Relaxed structures: AlCu

Films of AlCu with (100) faces were cut to different thicknesses. Each has the bulk's composition, and bare surfaces. The in-plane lattice was held at the bulk's, and all atoms relaxed.

The (100) surface of AlCu (C2/m), 4.0 Å film, relaxed in PBE:
8
Lattice="6.9224 0 0 0 4.0979 0 0 0 15.8036" pbc="T T F"
Cu 4.609 0 6.578
Al 5.916 2.049 6.704
Al 2.278 0 7.298
Cu 6.822 0 7.93
Cu 3.549 2.049 7.873
Al 1.17 2.049 8.506
Al 4.454 0 9.1
Cu 5.762 2.049 9.226

The (100) surface of AlCu (C2/m), 8.9 Å film, relaxed in PBE:
18
Lattice="6.9224 0 0 0 4.0979 0 0 0 20.7756" pbc="T T F"
Cu 4.616 0 6.657
Al 5.955 2.049 6.824
Al 2.215 0 7.143
Cu 3.56 2.049 7.707
Cu 6.824 0 7.904
Al 1.308 2.049 8.753
Al 4.313 0 9.193
Cu 5.796 2.049 9.426
Al 6.91 0 10.388
Cu 3.449 2.049 10.388
Cu 1.101 2.049 11.349
Al 2.585 0 11.582
Al 5.589 2.049 12.023
Cu 0.073 0 12.871
Cu 3.337 2.049 13.069
Al 4.682 0 13.633
Al 0.943 2.049 13.951
Cu 2.281 0 14.118

The (100) surface of AlCu (C2/m), 13.9 Å film, relaxed in PBE:
28
Lattice="6.9224 0 0 0 4.0979 0 0 0 25.7476" pbc="T T F"
Cu 4.638 0 6.69
Al 5.968 2.049 6.828
Al 2.242 0 7.184
Cu 3.581 2.049 7.745
Cu 6.847 0 7.894
Al 1.304 2.049 8.753
Al 4.335 0 9.24
Cu 5.803 2.049 9.42
Al 0.031 0 10.363
Cu 3.415 2.049 10.363
Cu 1.092 2.049 11.422
Al 2.617 0 11.615
Al 5.551 2.049 11.96
Cu 0.126 0 12.794
Cu 3.297 2.049 12.954
Al 4.795 0 13.787
Al 0.807 2.049 14.133
Cu 2.331 0 14.325
Cu 0.009 0 15.385
Al 3.393 2.049 15.385
Cu 4.543 0 16.328
Al 6.011 2.049 16.507
Al 2.119 0 16.994
Cu 3.499 2.049 17.854
Cu 6.765 0 18.003
Al 1.182 2.049 18.563
Al 4.378 0 18.92
Cu 5.707 2.049 19.058

The (100) surface of AlCu (C2/m), 18.9 Å film, relaxed in PBE:
38
Lattice="6.9224 0 0 0 4.0979 0 0 0 30.7196" pbc="T T F"
Cu 4.621 0 6.684
Al 5.949 2.049 6.834
Al 2.222 0 7.176
Cu 3.562 2.049 7.738
Cu 6.83 0 7.898
Al 1.293 2.049 8.763
Al 4.324 0 9.229
Cu 5.792 2.049 9.417
Al 0.019 0 10.368
Cu 3.405 2.049 10.356
Cu 1.088 2.049 11.437
Al 2.62 0 11.622
Al 5.544 2.049 11.955
Cu 0.114 0 12.799
Cu 3.301 2.049 12.953
Al 4.782 0 13.786
Al 0.792 2.049 14.148
Cu 2.324 0 14.312
Cu 6.897 0 15.36
Al 3.436 2.049 15.36
Cu 4.548 0 16.407
Al 6.08 2.049 16.571
Al 2.09 0 16.934
Cu 3.571 2.049 17.766
Cu 6.758 0 17.92
Al 1.328 2.049 18.764
Al 4.252 0 19.098
Cu 5.784 2.049 19.282
Al 6.853 0 20.351
Cu 3.467 2.049 20.364
Cu 1.08 2.049 21.303
Al 2.548 0 21.491
Al 5.579 2.049 21.956
Cu 0.042 0 22.822
Cu 3.31 2.049 22.982
Al 4.65 0 23.543
Al 0.923 2.049 23.886
Cu 2.251 0 24.036
